Relaxed structures: Co6Pd

Films of Co6Pd with (100) faces were cut to different thicknesses. Each has the bulk's composition, and bare surfaces. Indices refer to the conventional cell of the ordered crystal (C2/m). On the cubic axes of the simpler crystal in which Co and Pd aren't told apart, (100) is of the type {221}. The in-plane lattice was held at the bulk's, and all atoms relaxed.

Co6Pd (C2/m), spin-polarized, relaxed in PBE (Quantum ESPRESSO):
{"group": "C2/m", "cell": {"a": 8.429, "b": 2.558, "c": 7.599, "beta": 95.08}, "sites": [["Co", "4i", 0.0724, 0.5, 0.2993], ["Co", "4i", 0.144, 0, 0.5709], ["Co", "4i", 0.2178, 0.5, 0.8439], ["Pd", "2a", 0, 0, 0]]}

The (100) surface of Co6Pd (C2/m), 4.2 Å film, spin-polarized, relaxed in PBE (Quantum ESPRESSO):
7
Lattice="2.5583 0 0 0 7.5996 0 0 0 16.6518" pbc="T T F"
Co 0 1.093 6.618
Co 1.279 3.008 7.201
Co 0 5.019 7.789
Pd 1.279 7.226 8.326
Co 0 1.834 8.863
Co 1.279 3.845 9.451
Co 0 5.76 10.034

The (100) surface of Co6Pd (C2/m), 8.4 Å film, spin-polarized, relaxed in PBE (Quantum ESPRESSO):
14
Lattice="2.5583 0 0 0 7.5996 0 0 0 20.8424" pbc="T T F"
Co 0 1.199 6.597
Co 1.279 3.071 7.259
Co 0 5.034 7.859
Pd 1.279 7.221 8.168
Co 0 1.825 8.937
Co 1.279 3.877 9.55
Co 0 5.957 10.158
Co 1.279 0.522 10.685
Co 0 2.603 11.293
Co 1.279 4.655 11.905
Pd 0 6.858 12.675
Co 1.279 1.446 12.983
Co 0 3.409 13.584
Co 1.279 5.28 14.246

The (100) surface of Co6Pd (C2/m), 12.6 Å film, spin-polarized, relaxed in PBE (Quantum ESPRESSO):
21
Lattice="2.5583 0 0 0 7.5996 0 0 0 25.033" pbc="T T F"
Co 0 1.207 6.588
Co 1.279 3.074 7.253
Co 0 5.027 7.856
Pd 1.279 7.225 8.153
Co 0 1.842 8.931
Co 1.279 3.862 9.58
Co 0 5.939 10.119
Co 1.279 0.569 10.647
Co 0 2.604 11.349
Co 1.279 4.65 11.909
Pd 0 6.853 12.517
Co 1.279 1.456 13.124
Co 0 3.502 13.684
Co 1.279 5.537 14.386
Co 0 0.167 14.914
Co 1.279 2.244 15.453
Co 0 4.264 16.102
Pd 1.279 6.481 16.88
Co 0 1.079 17.177
Co 1.279 3.032 17.78
Co 0 4.899 18.445
